Relaxed structures: V5Si3

In V5Si3, one V atom in 20 (8-fold site) was replaced by Cr or Fe. All runs used one cell of 32 atoms, in which the atoms and the lattice relaxed.

V5Si3 (P63/mcm), relaxed in r2SCAN (VASP):
{"group": "P6_3/mcm", "cell": {"a": 7.086, "c": 4.798}, "sites": [["Si", "6g", 0, 0.3957, 0.75], ["V", "4d", "1/3", "2/3", 0], ["V", "6g", 0, 0.2452, 0.25]]}

V5Si3 (P63/mcm), relaxed in PBEsol (Quantum ESPRESSO):
{"group": "P6_3/mcm", "cell": {"a": 7.049, "c": 4.779}, "sites": [["Si", "6g", 0, 0.3955, 0.25], ["V", "4d", "1/3", "2/3", 0], ["V", "6g", 0, 0.2448, 0.75]]}

V5Si3 (P63/mcm), relaxed in SG4 (VASP):
{"group": "P6_3/mcm", "cell": {"a": 7.056, "c": 4.785}, "sites": [["Si", "6g", 0, 0.3958, 0.75], ["V", "4d", "1/3", "2/3", 0], ["V", "6g", 0, 0.2447, 0.25]]}

Cr substituting for V (8-fold site) in V5Si3 (P63/mcm), 1 in 20, relaxed in r2SCAN (VASP):
{"group": "P312", "cell": {"a": 7.073, "c": 9.567}, "sites": [["Cr", "1c", "1/3", "2/3", 0], ["Si", "6l", 0.0002, 0.3945, 0.3755], ["Si", "6l", 0.0027, 0.4002, 0.8788], ["V", "1d", "1/3", "2/3", 0.5], ["V", "1e", "2/3", "1/3", 0], ["V", "1f", "2/3", "1/3", 0.5], ["V", "2h", "1/3", "2/3", 0.2491], ["V", "2i", "2/3", "1/3", 0.2496], ["V", "6l", 0.2394, 0.0023, 0.1271], ["V", "6l", 0.2481, 0.0002, 0.6278]]}

Cr substituting for V (8-fold site) in V5Si3 (P63/mcm), 1 in 20, relaxed in PBEsol (Quantum ESPRESSO):
{"group": "P312", "cell": {"a": 7.038, "c": 9.532}, "sites": [["Cr", "1c", "1/3", "2/3", 0], ["Si", "6l", 0.0002, 0.3949, 0.3752], ["Si", "6l", 0.0025, 0.3988, 0.8781], ["V", "1d", "1/3", "2/3", 0.5], ["V", "1e", "2/3", "1/3", 0], ["V", "1f", "2/3", "1/3", 0.5], ["V", "2h", "1/3", "2/3", 0.2491], ["V", "2i", "2/3", "1/3", 0.2494], ["V", "6l", 0.2416, 0.0021, 0.1262], ["V", "6l", 0.2464, 0.0001, 0.6269]]}

Cr substituting for V (8-fold site) in V5Si3 (P63/mcm), 1 in 20, relaxed in SG4 (VASP):
{"group": "P312", "cell": {"a": 7.044, "c": 9.543}, "sites": [["Cr", "1c", "1/3", "2/3", 0], ["Si", "6l", 0.0002, 0.3952, 0.3752], ["Si", "6l", 0.0025, 0.3991, 0.8782], ["V", "1d", "1/3", "2/3", 0.5], ["V", "1e", "2/3", "1/3", 0], ["V", "1f", "2/3", "1/3", 0.5], ["V", "2h", "1/3", "2/3", 0.2491], ["V", "2i", "2/3", "1/3", 0.2494], ["V", "6l", 0.2416, 0.002, 0.1263], ["V", "6l", 0.2462, 0.0001, 0.627]]}

Fe substituting for V (8-fold site) in V5Si3 (P63/mcm), 1 in 20, spin-polarized, relaxed in r2SCAN (VASP):
{"group": "P312", "cell": {"a": 7.087, "c": 9.598}, "sites": [["Fe", "1c", "1/3", "2/3", 0], ["Si", "6l", 0.0002, 0.3953, 0.376], ["Si", "6l", 0.0035, 0.399, 0.879], ["V", "1d", "1/3", "2/3", 0.5], ["V", "1e", "2/3", "1/3", 0], ["V", "1f", "2/3", "1/3", 0.5], ["V", "2h", "1/3", "2/3", 0.2511], ["V", "2i", "2/3", "1/3", 0.2499], ["V", "6l", 0.2433, 0.0014, 0.1267], ["V", "6l", 0.2465, 0.0005, 0.6271]]}

Fe substituting for V (8-fold site) in V5Si3 (P63/mcm), 1 in 20, spin-polarized, relaxed in PBEsol (Quantum ESPRESSO):
{"group": "P312", "cell": {"a": 7.025, "c": 9.521}, "sites": [["Fe", "1c", "1/3", "2/3", 0], ["Si", "6l", 0.0058, 0.4028, 0.881], ["Si", "6l", 0.3942, 0.0005, 0.3764], ["V", "1d", "1/3", "2/3", 0.5], ["V", "1e", "2/3", "1/3", 0], ["V", "1f", "2/3", "1/3", 0.5], ["V", "2h", "1/3", "2/3", 0.2519], ["V", "2i", "2/3", "1/3", 0.2489], ["V", "6l", 0.0004, 0.2479, 0.6308], ["V", "6l", 0.2376, 0.0045, 0.1291]]}
